Relaxed structures: NbB

The outermost plane of Nb on both faces of a (001) film of NbB was replaced by V, Mo or Ta. The film has 10 atoms in its cell. They relaxed, at the in-plane lattice that an earlier step gave it.

A (001) film of NbB, about 8 Å thick, relaxed in PBE (GPAW):
10
Lattice="4.679 0.0003 0 -1.1658 3.09 0 0 0 19.3397" pbc="T T F"
B -0.183 1.696 6.628
Nb 2.391 2.667 6.57
Nb 1.208 0.456 8.043
B 3.596 1.357 8.112
B -0.101 1.727 9.67
Nb 2.349 2.651 9.67
B 3.596 1.357 11.228
Nb 1.208 0.456 11.296
B -0.183 1.696 12.712
Nb 2.391 2.667 12.77

A (001) film of NbB, about 8 Å thick, with V for the outermost Nb, relaxed in PBE (GPAW):
10
Lattice="4.679 0.0003 0 -1.1658 3.09 0 0 0 19.2081" pbc="T T F"
B -0.256 1.668 6.575
V 2.447 2.688 6.635
Nb 1.216 0.459 7.957
B 3.588 1.354 8.06
B -0.082 1.734 9.604
Nb 2.363 2.656 9.604
B 3.588 1.354 11.148
Nb 1.216 0.459 11.251
B -0.256 1.668 12.633
V 2.447 2.688 12.573

A (001) film of NbB, about 8 Å thick, with Mo for the outermost Nb, relaxed in PBE (GPAW):
10
Lattice="4.679 0.0003 0 -1.1658 3.09 0 0 0 19.2081" pbc="T T F"
B -0.228 1.679 6.553
Mo 2.417 2.677 6.603
Nb 1.208 0.456 7.969
B 3.613 1.363 8.062
B -0.098 1.728 9.604
Nb 2.348 2.651 9.604
B 3.613 1.363 11.147
Nb 1.208 0.456 11.239
Mo 2.417 2.677 12.605
B -0.228 1.679 12.655

A (001) film of NbB, about 8 Å thick, with Ta for the outermost Nb, relaxed in PBE (GPAW):
10
Lattice="4.679 0.0003 0 -1.1658 3.09 0 0 0 19.2081" pbc="T T F"
B -0.182 1.696 6.542
Ta 2.382 2.664 6.522
Nb 1.209 0.456 7.975
B 3.601 1.359 8.05
B -0.098 1.728 9.604
Nb 2.349 2.651 9.604
Nb 1.209 0.456 11.233
B 3.601 1.359 11.159
B -0.182 1.696 12.666
Ta 2.382 2.664 12.686
